Crystal record: SrCd3Al2 (P6/mmm)

This crystal was modelled from SrAg3Al2 (P6/mmm) by replacing Ag by Cd.

Our DFT code relaxed the cell in r2SCAN, with our DFT code's soft PAW datasets, plane waves to 500 eV, Gaussian smearing of 0.1 eV. A copy was also relaxed with the hybrid HSE06 (our DFT code), PBEsol (our DFT code) and the machine-learned potential SevenNet-0.

Computing times, on virtual CPUs of a shared AMD EPYC server
Method | k-points | One run
r2SCAN (our DFT code) | 8×8×10 | 45 s on 1 CPU
PBEsol (our DFT code) | 8×8×10 | 32 s on 1 CPU
MS-PBEl (VASP) | 8×8×10 | not given
r2SCAN+SOC (our DFT code) | 8×8×10 | 90 s on 1 CPU
HSE06 (our DFT code) | 7×7×8 | 37 s on 8 CPUs
SevenNet-0 | n/a | under 1 s on 1 CPU
One run is the wall time to compute the 6-atom cell from scratch, at fixed geometry with those k-points, plus any analysis of its bands, orbitals and charges, which differs between methods.

A machine-learned potential finds that this structure, once disturbed, distorts and gains at least 10 meV per atom. r2SCAN: This metal's shear constants change too much with the k-mesh or smearing to give. HSE06 tends to make a metal's bands too wide and its moments too large, so a GGA is often nearer to measurement. The density of states is a broadened average over interpolated bands, and can be 20% or more from the value at the Fermi level itself.

The crystal is hexagonal (P6/mmm). Its primitive cell in fractional coordinates:
a, b, c = 6.042, 6.042, 4.459 Å; α, β, γ = 90°, 90°, 120°
Al 0.3333 0.6667 0
Al 0.6667 0.3333 0
Sr 0 0 0
Cd 0.5 0 0.5
Cd 0.5 0.5 0.5
Cd 0 0.5 0.5

Property | r2SCAN | HSE06 | PBEsol | SevenNet-0
Formation energy (eV/atom) | −0.129 | −0.119 | −0.130 | −0.161
Volume per atom (Å³) | 23.50 | 23.89 | 22.85 | 24.21
Bulk modulus (GPa) | 49 | 46 | 51 | 48
Density of states at E_F (states/eV per atom) | 0.32 | 0.28 | 0.35 | n/a
Shear modulus (GPa) | n/a | 25 | n/a | 13
Debye temperature from elasticity (K) | n/a | 242 | n/a | 179
Highest phonon at Γ (cm⁻¹) | n/a | 269 | 276 | 251

It has no band gap in r2SCAN. It has none in HSE06 either.

At 0 K, PBEsol finds no imaginary vibration at the zone centre, though SevenNet-0 finds it unstable, with imaginary vibration in a supercell of 48 atoms (down to 50i cm⁻¹).